Relaxed structures: KMnF3

In KMnF3, one Mn atom in 8 was replaced by Fe, Ni or Cd. All runs used one cell of 40 atoms, in which the atoms and the lattice relaxed.

KMnF3 (Pnma), spin-polarized, not the ground state, relaxed in HSE06:
{"group": "Pnma", "cell": {"a": 5.94, "b": 8.415, "c": 5.951}, "sites": [["F", "4c", 0.0046, 0.75, 0.0387], ["F", "8d", 0.228, 0.5198, 0.728], ["K", "4c", 0.0118, 0.25, 0.4985], ["Mn", "4a", 0, 0, 0]]}

KMnF3 (Pnma), spin-polarized, not the ground state, relaxed in PBEsol:
{"group": "Pnma", "cell": {"a": 5.886, "b": 8.332, "c": 5.903}, "sites": [["F", "4c", 0.0053, 0.75, 0.0445], ["F", "8d", 0.228, 0.523, 0.728], ["K", "4c", 0.0143, 0.25, 0.4976], ["Mn", "4a", 0, 0, 0]]}

Fe substituting for Mn in KMnF3 (Pnma), 1 in 8, spin-polarized, not the ground state, relaxed in HSE06:
{"group": "P-1", "cell": {"a": 8.408, "b": 8.411, "c": 10.261, "alpha": 114.11, "beta": 114.12, "gamma": 90.14}, "sites": [["F", "2i", 0.0075, 0.7365, 0.0166], ["F", "2i", 0.0264, 0.2597, 0.52], ["F", "2i", 0.1042, 0.642, 0.7504], ["F", "2i", 0.1441, 0.1038, 0.7511], ["F", "2i", 0.2389, 0.9729, 0.4784], ["F", "2i", 0.2394, 0.0112, 0.0222], ["F", "2i", 0.2592, 0.5255, 0.518], ["F", "2i", 0.2635, 0.4912, 0.9847], ["F", "2i", 0.3629, 0.3969, 0.259], ["F", "2i", 0.3976, 0.8579, 0.2497], ["F", "2i", 0.4749, 0.241, 0.4818], ["F", "2i", 0.4888, 0.7592, 0.9764], ["Fe", "1h", 0.5, 0.5, 0.5], ["K", "2i", 0.1214, 0.6208, 0.2515], ["K", "2i", 0.1222, 0.122, 0.253], ["K", "2i", 0.3783, 0.3809, 0.7475], ["K", "2i", 0.3804, 0.8766, 0.7461], ["Mn", "1b", 0, 0, 0.5], ["Mn", "1f", 0.5, 0, 0.5], ["Mn", "1g", 0, 0.5, 0.5], ["Mn", "2i", 0.2503, 0.75, 0.0001], ["Mn", "2i", 0.2512, 0.2501, 0.0017]]}

Fe substituting for Mn in KMnF3 (Pnma), 1 in 8, spin-polarized, not the ground state, relaxed in PBEsol:
{"group": "P-1", "cell": {"a": 8.329, "b": 8.332, "c": 10.157, "alpha": 114.07, "beta": 114.01, "gamma": 90.2}, "sites": [["F", "2i", 0.0083, 0.7355, 0.0184], ["F", "2i", 0.0316, 0.2612, 0.5231], ["F", "2i", 0.1032, 0.6444, 0.7506], ["F", "2i", 0.1458, 0.1, 0.7511], ["F", "2i", 0.2374, 0.9681, 0.4755], ["F", "2i", 0.239, 0.0127, 0.0253], ["F", "2i", 0.2594, 0.5291, 0.518], ["F", "2i", 0.264, 0.4896, 0.9822], ["F", "2i", 0.361, 0.3993, 0.2598], ["F", "2i", 0.4005, 0.8555, 0.2495], ["F", "2i", 0.4706, 0.2398, 0.4793], ["F", "2i", 0.4877, 0.7594, 0.9735], ["Fe", "1h", 0.5, 0.5, 0.5], ["K", "2i", 0.1189, 0.6191, 0.2509], ["K", "2i", 0.1207, 0.1205, 0.2531], ["K", "2i", 0.3799, 0.3835, 0.7469], ["K", "2i", 0.3825, 0.877, 0.7451], ["Mn", "1b", 0, 0, 0.5], ["Mn", "1f", 0.5, 0, 0.5], ["Mn", "1g", 0, 0.5, 0.5], ["Mn", "2i", 0.2508, 0.7501, 0.0003], ["Mn", "2i", 0.251, 0.2496, 0.0014]]}

Fe substituting for Mn in KMnF3 (Pnma), 1 in 8, spin-polarized, not the ground state, relaxed in r2SCAN:
{"group": "P-1", "cell": {"a": 8.347, "b": 8.35, "c": 10.182, "alpha": 114.07, "beta": 114.05, "gamma": 90.25}, "sites": [["F", "2i", 0.0076, 0.7362, 0.0168], ["F", "2i", 0.0272, 0.26, 0.5205], ["F", "2i", 0.1049, 0.643, 0.7504], ["F", "2i", 0.1448, 0.1035, 0.7512], ["F", "2i", 0.2386, 0.9722, 0.4778], ["F", "2i", 0.2392, 0.0115, 0.0228], ["F", "2i", 0.259, 0.5257, 0.5172], ["F", "2i", 0.2636, 0.491, 0.9843], ["F", "2i", 0.3623, 0.3968, 0.2591], ["F", "2i", 0.3979, 0.857, 0.2497], ["F", "2i", 0.4744, 0.2408, 0.4813], ["F", "2i", 0.4887, 0.7594, 0.976], ["Fe", "1h", 0.5, 0.5, 0.5], ["K", "2i", 0.1211, 0.6205, 0.2514], ["K", "2i", 0.1218, 0.1218, 0.2531], ["K", "2i", 0.3785, 0.3813, 0.7472], ["K", "2i", 0.3806, 0.8767, 0.7457], ["Mn", "1b", 0, 0, 0.5], ["Mn", "1f", 0.5, 0, 0.5], ["Mn", "1g", 0, 0.5, 0.5], ["Mn", "2i", 0.2505, 0.7501, 0.0002], ["Mn", "2i", 0.2512, 0.2501, 0.0019]]}

Ni substituting for Mn in KMnF3 (Pnma), 1 in 8, spin-polarized, not the ground state, relaxed in HSE06:
{"group": "P-1", "cell": {"a": 8.363, "b": 8.363, "c": 10.249, "alpha": 113.95, "beta": 113.95, "gamma": 90.11}, "sites": [["F", "2i", 0.001, 0.2476, 0.51], ["F", "2i", 0.0087, 0.7902, 0.017], ["F", "2i", 0.1099, 0.6373, 0.749], ["F", "2i", 0.1321, 0.1108, 0.7413], ["F", "2i", 0.2112, 0.4917, 0.9835], ["F", "2i", 0.2374, 0.9988, 0.4893], ["F", "2i", 0.2579, 0.5038, 0.5177], ["F", "2i", 0.287, 0.0055, 0.0101], ["F", "2i", 0.3561, 0.3893, 0.2493], ["F", "2i", 0.3872, 0.8587, 0.2509], ["F", "2i", 0.4955, 0.7139, 0.9894], ["F", "2i", 0.4963, 0.2405, 0.4829], ["K", "2i", 0.1263, 0.1287, 0.2553], ["K", "2i", 0.1278, 0.6345, 0.2547], ["K", "2i", 0.366, 0.3681, 0.7464], ["K", "2i", 0.3676, 0.875, 0.746], ["Mn", "1f", 0.5, 0, 0.5], ["Mn", "1g", 0, 0.5, 0.5], ["Mn", "1h", 0.5, 0.5, 0.5], ["Mn", "2i", 0.2482, 0.2493, 0.9981], ["Mn", "2i", 0.25, 0.7499, 0], ["Ni", "1b", 0, 0, 0.5]]}

Ni substituting for Mn in KMnF3 (Pnma), 1 in 8, spin-polarized, not the ground state, relaxed in PBEsol:
{"group": "P-1", "cell": {"a": 8.284, "b": 8.287, "c": 10.144, "alpha": 113.94, "beta": 113.94, "gamma": 90.2}, "sites": [["F", "2i", 0.0032, 0.7468, 0.4866], ["F", "2i", 0.0109, 0.7886, 0.0204], ["F", "2i", 0.1073, 0.6417, 0.7501], ["F", "2i", 0.1351, 0.1088, 0.7433], ["F", "2i", 0.2134, 0.4901, 0.9802], ["F", "2i", 0.2397, 0.0031, 0.4869], ["F", "2i", 0.2609, 0.5002, 0.5223], ["F", "2i", 0.2863, 0.008, 0.0149], ["F", "2i", 0.3501, 0.3931, 0.2495], ["F", "2i", 0.39, 0.8541, 0.2501], ["F", "2i", 0.4936, 0.7153, 0.985], ["F", "2i", 0.4998, 0.239, 0.4786], ["K", "2i", 0.1274, 0.1292, 0.2574], ["K", "2i", 0.1277, 0.6388, 0.2565], ["K", "2i", 0.3619, 0.3649, 0.7453], ["K", "2i", 0.3642, 0.8744, 0.7447], ["Mn", "1f", 0.5, 0, 0.5], ["Mn", "1g", 0, 0.5, 0.5], ["Mn", "1h", 0.5, 0.5, 0.5], ["Mn", "2i", 0.2482, 0.2497, 0.999], ["Mn", "2i", 0.2503, 0.75, 0.0001], ["Ni", "1b", 0, 0, 0.5]]}

Ni substituting for Mn in KMnF3 (Pnma), 1 in 8, spin-polarized, not the ground state, relaxed in r2SCAN:
{"group": "P-1", "cell": {"a": 8.299, "b": 8.3, "c": 10.169, "alpha": 113.86, "beta": 113.86, "gamma": 90.16}, "sites": [["F", "2i", 0.001, 0.2473, 0.5094], ["F", "2i", 0.0085, 0.7932, 0.0163], ["F", "2i", 0.1098, 0.6365, 0.7491], ["F", "2i", 0.1309, 0.1111, 0.7413], ["F", "2i", 0.2087, 0.4921, 0.9843], ["F", "2i", 0.2378, 0.999, 0.4903], ["F", "2i", 0.2581, 0.5045, 0.518], ["F", "2i", 0.29, 0.0055, 0.0099], ["F", "2i", 0.3562, 0.3893, 0.2493], ["F", "2i", 0.387, 0.859, 0.2509], ["F", "2i", 0.4957, 0.7113, 0.9898], ["F", "2i", 0.4958, 0.2406, 0.4829], ["K", "2i", 0.1269, 0.1294, 0.2561], ["K", "2i", 0.1282, 0.635, 0.2555], ["K", "2i", 0.366, 0.368, 0.7459], ["K", "2i", 0.3672, 0.8748, 0.7454], ["Mn", "1f", 0.5, 0, 0.5], ["Mn", "1g", 0, 0.5, 0.5], ["Mn", "1h", 0.5, 0.5, 0.5], ["Mn", "2i", 0.2479, 0.2491, 0.9979], ["Mn", "2i", 0.2501, 0.75, 0], ["Ni", "1b", 0, 0, 0.5]]}

Cd substituting for Mn in KMnF3 (Pnma), 1 in 8, spin-polarized, not the ground state, relaxed in HSE06:
{"group": "P-1", "cell": {"a": 8.444, "b": 8.445, "c": 10.341, "alpha": 113.99, "beta": 113.97, "gamma": 90.09}, "sites": [["Cd", "1b", 0, 0, 0.5], ["F", "2i", 0.0121, 0.2451, 0.0259], ["F", "2i", 0.0505, 0.7559, 0.5271], ["F", "2i", 0.0989, 0.1507, 0.7591], ["F", "2i", 0.1419, 0.5986, 0.7505], ["F", "2i", 0.2411, 0.4574, 0.481], ["F", "2i", 0.2463, 0.5125, 0.0243], ["F", "2i", 0.258, 0.9906, 0.9813], ["F", "2i", 0.2708, 0.0503, 0.5263], ["F", "2i", 0.3546, 0.8962, 0.2491], ["F", "2i", 0.3967, 0.36, 0.2511], ["F", "2i", 0.458, 0.741, 0.4831], ["F", "2i", 0.4902, 0.2563, 0.9812], ["K", "2i", 0.1187, 0.1188, 0.248], ["K", "2i", 0.1208, 0.6123, 0.2488], ["K", "2i", 0.3872, 0.8826, 0.7552], ["K", "2i", 0.3875, 0.3857, 0.7549], ["Mn", "1f", 0.5, 0, 0.5], ["Mn", "1g", 0, 0.5, 0.5], ["Mn", "1h", 0.5, 0.5, 0.5], ["Mn", "2i", 0.2495, 0.7495, 0.9997], ["Mn", "2i", 0.2502, 0.2516, 0.0028]]}

Cd substituting for Mn in KMnF3 (Pnma), 1 in 8, spin-polarized, not the ground state, relaxed in PBEsol:
{"group": "P-1", "cell": {"a": 8.37, "b": 8.37, "c": 10.238, "alpha": 113.97, "beta": 113.94, "gamma": 90.11}, "sites": [["Cd", "1b", 0, 0, 0.5], ["F", "2i", 0.0134, 0.2439, 0.0288], ["F", "2i", 0.0532, 0.7568, 0.5313], ["F", "2i", 0.095, 0.1535, 0.7601], ["F", "2i", 0.143, 0.5948, 0.7504], ["F", "2i", 0.2403, 0.4559, 0.4793], ["F", "2i", 0.2455, 0.5135, 0.0266], ["F", "2i", 0.2591, 0.9891, 0.9785], ["F", "2i", 0.2739, 0.0528, 0.5303], ["F", "2i", 0.352, 0.8981, 0.249], ["F", "2i", 0.3984, 0.3582, 0.2509], ["F", "2i", 0.4566, 0.7403, 0.4816], ["F", "2i", 0.4889, 0.2571, 0.9788], ["K", "2i", 0.1169, 0.1179, 0.2485], ["K", "2i", 0.1207, 0.6102, 0.2492], ["K", "2i", 0.3894, 0.8851, 0.7555], ["K", "2i", 0.3898, 0.3875, 0.7555], ["Mn", "1f", 0.5, 0, 0.5], ["Mn", "1g", 0, 0.5, 0.5], ["Mn", "1h", 0.5, 0.5, 0.5], ["Mn", "2i", 0.2493, 0.7492, 0.9995], ["Mn", "2i", 0.2499, 0.2512, 0.0025]]}

Cd substituting for Mn in KMnF3 (Pnma), 1 in 8, spin-polarized, not the ground state, relaxed in r2SCAN:
{"group": "P-1", "cell": {"a": 8.38, "b": 8.382, "c": 10.257, "alpha": 113.87, "beta": 113.86, "gamma": 90.2}, "sites": [["Cd", "1b", 0, 0, 0.5], ["F", "2i", 0.0121, 0.245, 0.0258], ["F", "2i", 0.0533, 0.7554, 0.5269], ["F", "2i", 0.0993, 0.1516, 0.7595], ["F", "2i", 0.1418, 0.5993, 0.7505], ["F", "2i", 0.2413, 0.4555, 0.4816], ["F", "2i", 0.2464, 0.5121, 0.0237], ["F", "2i", 0.2578, 0.9907, 0.9813], ["F", "2i", 0.2712, 0.053, 0.5264], ["F", "2i", 0.354, 0.8949, 0.2492], ["F", "2i", 0.3959, 0.3601, 0.2512], ["F", "2i", 0.4564, 0.7416, 0.4842], ["F", "2i", 0.4903, 0.2559, 0.9813], ["K", "2i", 0.1183, 0.1182, 0.2479], ["K", "2i", 0.1209, 0.6122, 0.2487], ["K", "2i", 0.3874, 0.3863, 0.7557], ["K", "2i", 0.3879, 0.8831, 0.7558], ["Mn", "1f", 0.5, 0, 0.5], ["Mn", "1g", 0, 0.5, 0.5], ["Mn", "1h", 0.5, 0.5, 0.5], ["Mn", "2i", 0.2494, 0.7495, 0.9997], ["Mn", "2i", 0.2503, 0.2516, 0.003]]}
